Relaxed structures: Er

In pure Er, every Er atom was replaced by Sc, Lu or Hf. Each began in the structure of Er, and the atoms and the lattice relaxed within its symmetry.

Sc (P63/mmc), relaxed in PBEsol+U (VASP):
{"group": "P6_3/mmc", "cell": {"a": 3.278, "c": 5.079}, "sites": [["Sc", "2c", "1/3", "2/3", 0.25]]}

Lu (P63/mmc), relaxed in PBEsol+U (VASP):
{"group": "P6_3/mmc", "cell": {"a": 3.449, "c": 5.35}, "sites": [["Lu", "2c", "1/3", "2/3", 0.25]]}

Hf (P63/mmc), relaxed in PBEsol+U (VASP):
{"group": "P6_3/mmc", "cell": {"a": 3.157, "c": 4.992}, "sites": [["Hf", "2c", "1/3", "2/3", 0.25]]}
